Computed properties of SiC2O4 (C2/c)

SiC2O4 was built from SnC2O4 (C2/c) by replacing Sn by Si.

We optimised the atoms and lattice with plane-wave r2SCAN+rVV10 in our DFT code, keeping the symmetry. We then ran the hybrid HSE06 (VASP) on the result. For comparison we relaxed it with rVV10 (our DFT code).

Computing times, on virtual CPUs of a shared Intel Xeon server
Method | k-points | One run
r2SCAN+rVV10 (our DFT code) | 5×5×4 | 79 s on 1 CPU
rVV10 (our DFT code) | 5×5×4 | 56 s on 1 CPU
mBJ (VASP) | 5×5×4 | not given
HLE17 (VASP) | 5×5×4 | not given
M11 (VASP) | 3×3×2 | not given
HSE06 (VASP) | 3×3×2 | not given
One run is the wall time to compute the 14-atom cell from scratch, at fixed geometry with those k-points, plus any analysis of its bands, orbitals and charges, which differs between methods.

A machine-learned potential finds that this structure, once disturbed, distorts and gains at least 59 meV per atom. The formation energy's elemental references include diamond-cubic C.

The crystal is monoclinic (C2/c). Its primitive cell in fractional coordinates:
a, b, c = 5.855, 5.855, 8.838 Å; α, β, γ = 124.66°, 124.66°, 49.35°
C 0.9046 0.5013 0.5319
C 0.0954 0.4987 0.4681
C 0.4987 0.0954 0.9681
C 0.5013 0.9046 0.0319
O 0.8604 0.2611 0.4353
O 0.1396 0.7389 0.5647
O 0.7389 0.1396 0.0647
O 0.2611 0.8604 0.9353
O 0.812 0.7309 0.67
O 0.188 0.2691 0.33
O 0.2691 0.188 0.83
O 0.7309 0.812 0.17
Si 0.9473 0.0527 0.75
Si 0.0527 0.9473 0.25

Method | Band gap (eV) | Formation energy (eV/atom) | Volume per atom (Å³) | Bulk modulus (GPa)
r2SCAN+rVV10 | 1.81 | −1.171 | 12.80 | n/a
HSE06 | 2.77 | n/a | n/a | n/a
rVV10 | 1.85 | −1.208 | 13.15 | 16

In r2SCAN+rVV10 the gap is indirect; the valence edge is mainly Si s, Si p and O p; the conduction edge is mainly O p and C p. M11 typically makes a semiconductor's gap 4.2 eV too wide. The hybrid M11 in the program VASP disagrees on the band gap, giving 7.81 eV.

At 0 K, r2SCAN+rVV10 finds it unstable, with imaginary vibration at the zone centre (down to 77i cm⁻¹).